Crystal record: In4Ga4As4BiSb3 (R3m)

This crystal was built from InGaAsBi (R3m; itself made from GaAs by substitution) by replacing 75% of the Bi by Sb in an ordered pattern.

Method
We optimised the atoms and lattice with plane-wave PBEsol in VASP, keeping the symmetry. We then ran the hybrid HSEsol (our DFT code) on the result. For comparison we relaxed it with the machine-learned potential PET-OMat-S and r2SCAN+D3(BJ)-ATM (our DFT code).

Computing times, on virtual CPUs of a shared Intel Xeon (Granite Rapids) server
Method | k-points | One run
PBEsol (VASP) | 3×3×3 | not given
r2SCAN+D3(BJ)-ATM (our DFT code) | 3×3×3 | 94 s on 1 CPU
HSEsol (our DFT code) | 2×2×2 | 7.1 min on 2 CPUs
PET-OMat-S | n/a | under 1 s on 1 CPU
One run is the wall time to compute the 16-atom cell from scratch, at fixed geometry with those k-points, plus any analysis of its bands, orbitals and charges, which differs between methods.

Spin-orbit coupling is left out of the properties listed below, though the crystal holds Bi.

Structure
The crystal is trigonal (R3m). Its primitive cell in extended XYZ format, in Å:
16
Lattice="4.3338 -2.5021 7.0798 0 5.0042 7.0798 -4.3338 -2.5021 7.0798" pbc="T T T"
Ga -0.032 -0.018 0.112
Ga -2.167 1.288 7.192
Ga 0.032 -2.52 7.192
Ga 2.167 1.251 7.181
As -0.002 -2.501 9.642
As 2.167 1.251 9.64
As 0.002 0.001 2.563
As -2.167 1.249 9.642
In -2.167 1.249 17.605
In 0.002 0.001 10.525
In 2.167 1.251 17.57
In -0.002 -2.501 17.605
Sb -0.001 -0.001 13.362
Sb 2.167 -1.249 6.283
Sb 0.001 2.501 6.283
Bi -2.167 -1.251 6.278

Properties
Method | Band gap (eV) | Formation energy (eV/atom) | Volume per atom (Å³) | Bulk modulus (GPa)
PBEsol | 0.00 | −0.128 | 28.79 | n/a
HSEsol | 0.15 | n/a | n/a | n/a
PET-OMat-S | n/a | −0.173 | 30.23 | 44
r2SCAN+D3(BJ)-ATM | 0.00 | −0.261 | 28.73 | n/a

It has no band gap in PBEsol.

Stability
At 0 K, PBEsol in our DFT code finds no imaginary vibration at the zone centre.